Relaxed structures: CaMgGe2Si2

A uniaxial stress strained CaMgGe2Si2 along [1-100]. Positive strain is tensile. The atoms and the rest of the lattice relaxed, so that the only stress is the imposed one.

CaMgGe2Si2 (R3m), -1.5% uniaxial strain along [1-100], relaxed in PBEsol:
{"group": "Cm", "cell": {"a": 6.551, "b": 3.861, "c": 10.128, "beta": 102.63}, "sites": [["Ca", "2a", 0.0816, 0, 0.2496], ["Ge", "2a", 0.1466, 0.5, 0.9339], ["Ge", "2a", 0.3493, 0, 0.0458], ["Mg", "2a", 0.4168, 0.5, 0.7464], ["Si", "2a", 0.1876, 0, 0.5623], ["Si", "2a", 0.318, 0.5, 0.4619]]}

CaMgGe2Si2 (R3m), -3% uniaxial strain along [1-100], relaxed in PBEsol:
{"group": "Cm", "cell": {"a": 6.452, "b": 3.886, "c": 10.156, "beta": 102.66}, "sites": [["Ca", "2a", 0.0798, 0, 0.25], ["Ge", "2a", 0.1486, 0.5, 0.9338], ["Ge", "2a", 0.3498, 0, 0.0459], ["Mg", "2a", 0.4184, 0.5, 0.7461], ["Si", "2a", 0.1881, 0, 0.5621], ["Si", "2a", 0.3152, 0.5, 0.4621]]}

CaMgGe2Si2 (R3m), -4.5% uniaxial strain along [1-100], relaxed in PBEsol:
{"group": "Cm", "cell": {"a": 6.352, "b": 3.911, "c": 10.192, "beta": 102.75}, "sites": [["Ca", "2a", 0.0777, 0, 0.2506], ["Ge", "2a", 0.1511, 0.5, 0.9336], ["Ge", "2a", 0.3504, 0, 0.046], ["Mg", "2a", 0.4202, 0.5, 0.7457], ["Si", "2a", 0.1886, 0, 0.5619], ["Si", "2a", 0.312, 0.5, 0.4622]]}

CaMgGe2Si2 (R3m), -4.5% uniaxial strain along [1-100], other dimensions held, relaxed in PBEsol:
{"group": "Cm", "cell": {"a": 6.352, "b": 3.84, "c": 10.076, "beta": 102.13}, "sites": [["Ca", "2a", 0.4203, 0.5, 0.7496], ["Ge", "2a", 0.1501, 0.5, 0.9536], ["Ge", "2a", 0.3502, 0, 0.0673], ["Mg", "2a", 0.0816, 0, 0.2539], ["Si", "2a", 0.1855, 0, 0.5384], ["Si", "2a", 0.3121, 0.5, 0.4373]]}
